Relaxed structures: Ta3WC2

The Ta and W atoms of Ta3WC2 were arranged in different patterns on the sites that they share. All patterns used one cell of 12 atoms with 8 of these sites, and the atoms and the lattice relaxed.

Ta3WC2 (P3m1), relaxed in r2SCAN (VASP):
{"group": "P3m1", "cell": {"a": 3.101, "c": 9.71}, "sites": [["C", "1a", 0, 0, 0.5059], ["C", "1a", 0, 0, 0.9967], ["Ta", "1b", "1/3", "2/3", 0.126], ["Ta", "1c", "2/3", "1/3", 0.3774], ["Ta", "1c", "2/3", "1/3", 0.8678], ["W", "1b", "1/3", "2/3", 0.6263]]}

Ta3WC2 (P-3m1), P-3m1 order with 25% unlike pairs, relaxed in PBEsol (VASP):
{"group": "P-3m1", "cell": {"a": 3.086, "c": 19.329}, "sites": [["C", "2c", 0, 0, 0.1269], ["C", "2c", 0, 0, 0.3725], ["Ta", "2d", "1/3", "2/3", 0.4368], ["Ta", "2d", "1/3", "2/3", 0.692], ["Ta", "2d", "1/3", "2/3", 0.9372], ["W", "2d", "1/3", "2/3", 0.1867]]}

Ta3WC2 (P-3m1), P-3m1 order with 12% unlike pairs, relaxed in r2SCAN (VASP):
{"group": "P-3m1", "cell": {"a": 3.101, "c": 19.437}, "sites": [["C", "1a", 0, 0, 0], ["C", "1b", 0, 0, 0.5], ["C", "2c", 0, 0, 0.255], ["Ta", "2d", "1/3", "2/3", 0.0646], ["Ta", "2d", "1/3", "2/3", 0.3195], ["Ta", "2d", "1/3", "2/3", 0.8095], ["W", "2d", "1/3", "2/3", 0.5605]]}

Ta3WC2 (P-3m1), P-3m1 order with 12% unlike pairs, relaxed in PBEsol (VASP):
{"group": "P-3m1", "cell": {"a": 3.084, "c": 19.351}, "sites": [["C", "1a", 0, 0, 0], ["C", "1b", 0, 0, 0.5], ["C", "2c", 0, 0, 0.2548], ["Ta", "2d", "1/3", "2/3", 0.0645], ["Ta", "2d", "1/3", "2/3", 0.3193], ["Ta", "2d", "1/3", "2/3", 0.8094], ["W", "2d", "1/3", "2/3", 0.5604]]}
